Crystal record: Mg2PtO4 (Pbam)

This crystal was modelled from Ca2PtO4 (Pbam) by replacing Ca by Mg.

How was it computed?
Our DFT code relaxed the cell in HSE06, with our DFT code's soft PAW datasets, plane waves to 420 eV, Gaussian smearing of 0.02 eV, and energies, forces and stresses corrected to twice the k-points along each axis by r2SCAN's change. A copy was also relaxed with r2SCAN (our DFT code) and the machine-learned potential MACE-MPA-0.

Computing times, on virtual CPUs of a shared AMD EPYC server
Method | k-points | One run
HSE06 (our DFT code) | 3×2×5 | 59 s on 1 CPU
r2SCAN (our DFT code) | 4×3×7 | 32 s on 1 CPU
r2SCAN+rVV10 (VASP) | 4×3×7 | not given
TASK (VASP) | 4×3×7 | not given
revM11 (VASP) | 2×2×4 | not given
MACE-MPA-0 | n/a | under 1 s on 1 CPU
One run is the wall time to compute the 14-atom cell from scratch, at fixed geometry with those k-points, plus any analysis of its bands, orbitals and charges, which differs between methods. Semilocal runs correct the energies, forces and stresses of HSE06 (our DFT code) for a coarse k-mesh, and a single run's time leaves them out.

Spin-orbit coupling is left out of the properties listed below, though the crystal holds Pt. The HSE06 k-mesh is coarse, which can put its gap about 0.05 eV off.

Where are the atoms?
The crystal is orthorhombic (Pbam). Its primitive cell in fractional coordinates:
a, b, c = 5.168, 9.143, 3.003 Å; α, β, γ = 90°, 90°, 90°
O 0.2472 0.0385 0
O 0.7528 0.9615 0
O 0.7472 0.4615 0
O 0.2528 0.5385 0
O 0.1513 0.7976 0.5
O 0.8487 0.2024 0.5
O 0.6513 0.7024 0.5
O 0.3487 0.2976 0.5
Mg 0.0637 0.3167 0
Mg 0.9363 0.6833 0
Mg 0.5637 0.1833 0
Mg 0.4363 0.8167 0
Pt 0 0 0.5
Pt 0.5 0.5 0.5

What is known of its stability?
At 0 K, HSE06 finds no imaginary vibration at the zone centre.

What does the calculation predict?
Property | HSE06 | r2SCAN | MACE-MPA-0
Band gap (eV) | 3.71 | 2.25 | n/a
Formation energy (eV/atom) | −1.824 | −1.966 | −1.904
Volume per atom (Å³) | 10.14 | 10.21 | 10.47
Bulk modulus (GPa) | n/a | n/a | 135

In HSE06 the gap is indirect. revM11 typically makes a semiconductor's gap 4.3 eV too wide. The hybrid revM11 in the program VASP disagrees on the band gap, giving 9.64 eV.

What has been measured?
A sample of this composition has been made, with a cell that fits Fd-3m (Muller et al., 1969).